Relaxed structures: W4GeSi7

In W4GeSi7, one Si atom in 14 (site 3 of 5) was replaced by Zn, Ga or As. All runs used one cell of 24 atoms, in which the atoms and the lattice relaxed.

W4GeSi7 (Amm2), relaxed in PBE (GPAW):
{"group": "Amm2", "cell": {"a": 3.246, "b": 6.495, "c": 15.846}, "sites": [["Ge", "2b", 0.5, 0, 0.167], ["Si", "2b", 0.5, 0, 0.3338], ["Si", "2b", 0.5, 0, 0.6683], ["Si", "2b", 0.5, 0, 0.8333], ["Si", "4d", 0, 0.2448, 0.581], ["Si", "4d", 0, 0.2486, 0.917], ["W", "2b", 0.5, 0, 0.4997], ["W", "2b", 0.5, 0, 0.9989], ["W", "4d", 0, 0.2467, 0.7515]]}

W4GeSi7 (Amm2), relaxed in SCAN (VASP):
{"group": "Amm2", "cell": {"a": 3.211, "b": 6.425, "c": 15.673}, "sites": [["Ge", "2b", 0.5, 0, 0.1675], ["Si", "2b", 0.5, 0, 0.3333], ["Si", "2b", 0.5, 0, 0.6686], ["Si", "2b", 0.5, 0, 0.833], ["Si", "4d", 0, 0.245, 0.5808], ["Si", "4d", 0, 0.2486, 0.9172], ["W", "2b", 0.5, 0, 0.4997], ["W", "2b", 0.5, 0, 0.9989], ["W", "4d", 0, 0.2468, 0.7514]]}

Zn substituting for Si (site 3 of 5) in W4GeSi7 (Amm2), 1 in 14, relaxed in PBE (GPAW):
24
Lattice="6.4812 0 0 0 -6.4838 0.0011 3.2406 3.2433 -7.9959" pbc="T T T"
W 6.513 0.033 -7.961
W 9.69 0.033 -7.961
W 6.513 3.211 -7.953
W 9.69 3.211 -7.953
Si 4.861 -1.626 -6.733
Si 8.101 -1.626 -6.659
Si 4.861 1.626 -6.66
Si 8.101 1.624 -6.655
Si 3.248 -3.234 -5.334
Si 6.474 -3.234 -5.334
Si 3.248 -0.007 -5.338
Si 6.474 -0.007 -5.338
W 8.101 1.642 -4.067
W 4.861 -4.838 -4.021
W 4.861 -1.64 -4.033
W 8.101 -1.642 -4.022
Si 3.221 -3.259 -2.682
Si 6.501 -3.259 -2.682
Ge 3.22 0.023 -2.653
Ge 6.502 0.023 -2.653
Zn 1.62 -4.826 -1.345
Si 4.861 -4.824 -1.288
Si 1.62 -1.663 -1.289
Si 4.861 -1.657 -1.314

Ga substituting for Si (site 3 of 5) in W4GeSi7 (Amm2), 1 in 14, relaxed in PBE (GPAW):
24
Lattice="6.4958 0 0 0 -6.4992 0.0009 3.2479 3.2507 -7.9764" pbc="T T T"
W 6.518 0.023 -7.947
W 9.721 0.023 -7.947
W 6.518 3.228 -7.938
W 9.721 3.228 -7.938
Si 4.872 -1.631 -6.673
Si 8.12 -1.631 -6.645
Si 4.872 1.632 -6.645
Si 8.12 1.63 -6.646
Si 3.248 -3.249 -5.322
Si 6.496 -3.249 -5.322
Si 3.248 0.001 -5.328
Si 6.496 0.001 -5.328
W 4.872 -4.851 -4.01
W 4.872 -1.645 -4.023
W 8.12 -1.646 -4.01
W 8.12 1.645 -4.045
Si 3.251 -3.245 -2.69
Si 6.492 -3.245 -2.69
Ge 3.249 0 -2.662
Ge 6.495 0 -2.662
Ga 1.624 -4.843 -1.33
Si 4.872 -4.837 -1.282
Si 1.624 -1.663 -1.283
Si 4.872 -1.659 -1.294

As substituting for Si (site 3 of 5) in W4GeSi7 (Amm2), 1 in 14, relaxed in PBE (GPAW):
24
Lattice="6.5117 0 0 0 -6.5152 0.0002 3.2559 3.2579 -7.9576" pbc="T T T"
W 3.252 -3.261 -7.934
W 6.515 -3.261 -7.934
W 3.252 0.004 -7.949
W 6.515 0.004 -7.949
Si 4.884 -1.64 -6.585
Si 8.14 -1.638 -6.632
Si 4.884 1.638 -6.632
Si 8.14 1.639 -6.622
Si 3.248 -3.266 -5.306
Si 6.52 -3.266 -5.306
Si 3.247 0.009 -5.316
Si 6.521 0.009 -5.316
W 4.884 -4.863 -3.999
W 8.14 -4.864 -4.013
W 4.884 -1.652 -4.01
W 8.14 -1.654 -4
Si 3.289 -3.225 -2.702
Si 6.479 -3.225 -2.702
Ge 3.286 -0.031 -2.679
Ge 6.482 -0.031 -2.679
As 1.628 -4.857 -1.292
Si 4.884 -4.852 -1.288
Si 1.628 -1.659 -1.288
Si 4.884 -1.663 -1.271

As substituting for Si (site 3 of 5) in W4GeSi7 (Amm2), 1 in 14, relaxed in SCAN (VASP):
24
Lattice="6.4404 0 0 0 -6.4419 0.0011 3.2202 3.2223 -7.8629" pbc="T T T"
W 3.217 0.005 -7.853
W 6.444 0.005 -7.853
W 3.217 -3.223 -7.839
W 6.444 -3.223 -7.839
Si 8.05 -1.618 -6.553
Si 4.83 1.621 -6.554
Si 4.83 -1.62 -6.517
Si 8.05 1.622 -6.544
Si 3.213 -3.228 -5.241
Si 6.448 -3.228 -5.241
Si 3.212 0.009 -5.246
Si 6.449 0.009 -5.246
W 8.05 -4.808 -3.964
W 4.83 -1.633 -3.961
W 8.05 -1.635 -3.95
W 4.83 -4.808 -3.95
Si 3.252 -3.19 -2.669
Si 6.409 -3.19 -2.669
Ge 3.247 -0.027 -2.653
Ge 6.414 -0.027 -2.653
As 1.61 -4.806 -1.269
Si 4.83 -4.797 -1.271
Si 1.61 -1.641 -1.272
Si 4.83 -1.642 -1.256
